Relaxed structures: Ti6Ga2P

In Ti6Ga2P, one Ti atom in 18 (12-fold site) was replaced by Mn, Zr or Hf. All runs used one cell of 27 atoms, in which the atoms and the lattice relaxed.

Mn substituting for Ti (12-fold site) in Ti6Ga2P (P-62m), 1 in 18, relaxed in r2SCAN:
27
Lattice="3.4529 -5.9706 -3.3979 -6.9068 0 -3.3988 3.4529 5.9706 -3.3979" pbc="T T T"
P 0.046 0 -8.446
Ga 0.014 -3.984 -6.782
Ga 3.425 -1.945 -6.809
Ti -0.911 -1.539 -6.798
Mn 1.668 0 -6.808
Ti -0.911 1.539 -6.798
Ga 3.425 1.945 -6.809
Ga 0.014 3.984 -6.782
P 0.059 0 -5.154
Ti -2.096 -3.693 -5.053
Ti 1.365 -2.28 -5.149
Ti -2.668 0 -5.11
Ti 4.194 0 -5.109
Ti 1.365 2.28 -5.149
Ti -2.096 3.693 -5.053
Ti 2.583 -4.478 -3.36
Ga 3.439 -2.004 -3.39
Ti -0.844 -1.503 -3.438
Ti -5.155 0 -3.388
Ti 1.747 0 -3.404
Ti -0.844 1.503 -3.438
Ga 3.439 2.004 -3.39
Ti 2.583 4.478 -3.36
Ti 1.34 -2.349 -1.694
Ti -2.713 0 -1.674
P -0.004 0 -1.696
Ti 1.34 2.349 -1.694

Mn substituting for Ti (12-fold site) in Ti6Ga2P (P-62m), 1 in 18, relaxed in PBEsol:
27
Lattice="3.4267 -5.9315 -3.3704 -6.854 0 -3.371 3.4267 5.9315 -3.3704" pbc="T T T"
P 0.039 0 -8.379
Ga 3.392 -1.922 -6.75
Mn 1.653 0 -6.753
Ga 3.392 1.922 -6.75
Ti -0.899 -1.533 -6.743
Ti -0.899 1.533 -6.743
Ti 1.346 -2.264 -5.101
Ti -2.635 0 -5.071
P 0.054 0 -5.11
Ti 4.179 0 -5.063
Ti 1.346 2.264 -5.101
Ti -2.084 -3.676 -5.016
Ti -2.084 3.676 -5.016
Ga -3.41 -1.972 -3.361
Ga 3.414 -1.992 -3.36
Ti -0.837 -1.497 -3.409
Ti -5.114 0 -3.357
Ti 1.737 0 -3.379
Ti -0.837 1.497 -3.409
Ga -3.41 1.972 -3.361
Ga 3.414 1.992 -3.36
Ti 2.561 -4.446 -3.335
Ti 2.561 4.446 -3.335
Ti 1.324 -2.325 -1.681
Ti -2.677 0 -1.663
P -0.002 0 -1.683
Ti 1.324 2.325 -1.681

Mn substituting for Ti (12-fold site) in Ti6Ga2P (P-62m), 1 in 18, relaxed in HSE06:
27
Lattice="3.4526 -5.9517 -3.377 -6.9078 0 -3.3796 3.4526 5.9517 -3.377" pbc="T T T"
P 0.039 0 -8.383
Ti -0.933 -1.546 -6.758
Mn 1.668 0 -6.765
Ti -0.933 1.546 -6.758
Ga 0.011 -3.975 -6.726
Ga 0.011 3.975 -6.726
Ti 1.369 -2.24 -5.146
Ti -2.66 0 -5.076
P 0.048 0 -5.134
Ti 4.197 0 -5.086
Ti 1.369 2.24 -5.146
Ti -2.109 -3.699 -4.997
Ti -2.109 3.699 -4.997
Ga -0.002 -3.987 -3.405
Ga 3.431 -1.996 -3.373
Ti -0.84 -1.482 -3.419
Ti -5.168 0 -3.359
Ti 1.73 0 -3.393
Ti -0.84 1.482 -3.419
Ga 3.431 1.996 -3.373
Ga -0.002 3.987 -3.405
Ti 2.594 -4.473 -3.333
Ti 2.594 4.473 -3.333
Ti 1.338 -2.332 -1.685
Ti -2.697 0 -1.659
P 0.001 0 -1.683
Ti 1.338 2.332 -1.685

Zr substituting for Ti (12-fold site) in Ti6Ga2P (P-62m), 1 in 18, relaxed in r2SCAN:
27
Lattice="3.4992 -6.0357 -3.4397 -6.9989 0 -3.4402 3.4992 6.0357 -3.4397" pbc="T T T"
P -0.051 0 -8.628
Ga -0.008 -4.026 -6.879
Ti -0.902 -1.534 -6.88
Zr 1.814 0 -6.881
Ti -0.902 1.534 -6.88
Ga -0.008 4.026 -6.879
Ti -2.138 -3.647 -5.181
Ti -2.745 0 -5.156
Ti -2.138 3.647 -5.181
Ti 1.371 -2.375 -5.145
P -0.057 0 -5.13
Ti 4.29 0 -5.138
Ti 1.371 2.375 -5.145
Ti 2.615 -4.499 -3.458
Ti 2.615 4.499 -3.458
Ga 0.051 -3.969 -3.434
Ga 3.495 -2.004 -3.441
Ti -0.904 -1.537 -3.423
Ti -5.236 0 -3.441
Ti 1.765 0 -3.441
Ti -0.904 1.537 -3.423
Ga 3.495 2.004 -3.441
Ga 0.051 3.969 -3.434
Ti 1.376 -2.347 -1.715
Ti -2.7 0 -1.746
P 0.003 0 -1.723
Ti 1.376 2.347 -1.715

Zr substituting for Ti (12-fold site) in Ti6Ga2P (P-62m), 1 in 18, relaxed in PBEsol:
27
Lattice="3.4734 -5.9861 -3.4126 -6.9476 0 -3.4133 3.4734 5.9861 -3.4126" pbc="T T T"
P -0.05 0 -8.562
Ga -0.008 -3.993 -6.824
Ti -0.896 -1.52 -6.826
Zr 1.802 0 -6.827
Ti -0.896 1.52 -6.826
Ga -0.008 3.993 -6.824
Ti -2.129 -3.629 -5.14
Ti 1.355 -2.342 -5.106
Ti -2.712 0 -5.115
P -0.056 0 -5.088
Ti 4.27 0 -5.1
Ti 1.355 2.342 -5.106
Ti -2.129 3.629 -5.14
Ti 2.595 -4.46 -3.431
Ga 0.052 -3.936 -3.408
Ga 3.469 -1.987 -3.414
Ti -0.9 -1.527 -3.396
Ti -5.198 0 -3.415
Ti 1.753 0 -3.413
Ti -0.9 1.527 -3.396
Ga 3.469 1.987 -3.414
Ga 0.052 3.936 -3.408
Ti 2.595 4.46 -3.431
Ti 1.359 -2.317 -1.7
Ti -2.667 0 -1.73
P 0.003 0 -1.711
Ti 1.359 2.317 -1.7

Zr substituting for Ti (12-fold site) in Ti6Ga2P (P-62m), 1 in 18, relaxed in HSE06:
27
Lattice="3.4883 -6.0183 -3.4284 -6.9772 0 -3.4289 3.4883 6.0183 -3.4284" pbc="T T T"
P -0.05 0 -8.599
Ga -0.007 -4.015 -6.857
Ti -0.896 -1.523 -6.857
Zr 1.803 0 -6.858
Ti -0.896 1.523 -6.857
Ga -0.007 4.015 -6.857
Ti -2.133 -3.639 -5.166
Ti -2.133 3.639 -5.166
Ti 1.364 -2.368 -5.126
Ti -2.731 0 -5.14
P -0.056 0 -5.114
Ti 4.282 0 -5.122
Ti 1.364 2.368 -5.126
Ti 2.61 -4.493 -3.446
Ga 0.05 -3.958 -3.422
Ga 3.484 -1.998 -3.431
Ti -0.897 -1.526 -3.411
Ti -5.227 0 -3.43
Ti 1.751 0 -3.43
Ti -0.897 1.526 -3.411
Ga 3.484 1.998 -3.431
Ga 0.05 3.958 -3.422
Ti 2.61 4.493 -3.446
Ti 1.369 -2.336 -1.709
Ti -2.687 0 -1.739
P 0.003 0 -1.717
Ti 1.369 2.336 -1.709

Hf substituting for Ti (12-fold site) in Ti6Ga2P (P-62m), 1 in 18, relaxed in r2SCAN:
27
Lattice="3.4925 -6.0346 -3.4352 -6.9853 0 -3.4356 3.4925 6.0346 -3.4352" pbc="T T T"
P -0.045 0 -8.61
Ti -0.896 -1.534 -6.871
Hf 1.807 0 -6.872
Ti -0.896 1.534 -6.871
Ti -2.133 -3.65 -5.168
Ti -2.74 0 -5.15
Ti -2.133 3.65 -5.168
Ti 1.365 -2.374 -5.142
P -0.05 0 -5.131
Ti 4.274 0 -5.138
Ti 1.365 2.374 -5.142
Ti 2.611 -4.499 -3.451
Ti 2.611 4.499 -3.451
Ga 0.041 -3.978 -3.429
Ga -3.498 -2.009 -3.435
Ga 3.489 -2.006 -3.438
Ti -0.898 -1.532 -3.421
Ti -5.222 0 -3.43
Ti 1.763 0 -3.442
Ti -0.898 1.532 -3.421
Ga -3.498 2.009 -3.435
Ga 3.489 2.006 -3.438
Ga 0.041 3.978 -3.429
Ti 1.372 -2.348 -1.714
Ti -2.703 0 -1.736
P 0.007 0 -1.719
Ti 1.372 2.348 -1.714

Hf substituting for Ti (12-fold site) in Ti6Ga2P (P-62m), 1 in 18, relaxed in PBEsol:
27
Lattice="3.4669 -5.9866 -3.4091 -6.9344 0 -3.4097 3.4669 5.9866 -3.4091" pbc="T T T"
P -0.045 0 -8.546
Ga -0.007 -3.993 -6.817
Ti -0.891 -1.522 -6.819
Hf 1.798 0 -6.82
Ti -0.891 1.522 -6.819
Ga -0.007 3.993 -6.817
Ti -2.124 -3.632 -5.129
Ti 1.349 -2.343 -5.104
Ti -2.708 0 -5.111
P -0.051 0 -5.091
Ti 4.255 0 -5.1
Ti 1.349 2.343 -5.104
Ti -2.124 3.632 -5.129
Ti 2.591 -4.462 -3.425
Ga 0.043 -3.944 -3.404
Ga 3.463 -1.989 -3.412
Ti -0.894 -1.522 -3.394
Ti -5.184 0 -3.405
Ti 1.751 0 -3.416
Ti -0.894 1.522 -3.394
Ga 3.463 1.989 -3.412
Ga 0.043 3.944 -3.404
Ti 2.591 4.462 -3.425
Ti 1.356 -2.318 -1.7
Ti -2.671 0 -1.722
P 0.007 0 -1.707
Ti 1.356 2.318 -1.7

Hf substituting for Ti (12-fold site) in Ti6Ga2P (P-62m), 1 in 18, relaxed in HSE06:
27
Lattice="3.4832 -6.0182 -3.4253 -6.9668 0 -3.4258 3.4832 6.0182 -3.4253" pbc="T T T"
P -0.048 0 -8.586
Ga -0.006 -4.015 -6.851
Ti -0.892 -1.524 -6.851
Hf 1.8 0 -6.852
Ti -0.892 1.524 -6.851
Ga -0.006 4.015 -6.851
Ti -2.129 -3.641 -5.157
Ti -2.129 3.641 -5.157
Ti 1.359 -2.368 -5.125
Ti -2.728 0 -5.136
P -0.054 0 -5.115
Ti 4.27 0 -5.122
Ti 1.359 2.368 -5.125
Ti 2.607 -4.495 -3.442
Ga 0.043 -3.964 -3.418
Ga 3.479 -2 -3.429
Ti -0.891 -1.52 -3.41
Ti -5.218 0 -3.42
Ti 1.749 0 -3.433
Ti -0.891 1.52 -3.41
Ga 3.479 2 -3.429
Ga 0.043 3.964 -3.418
Ti 2.607 4.495 -3.442
Ti 1.367 -2.337 -1.709
Ti -2.689 0 -1.732
P 0.007 0 -1.714
Ti 1.367 2.337 -1.709
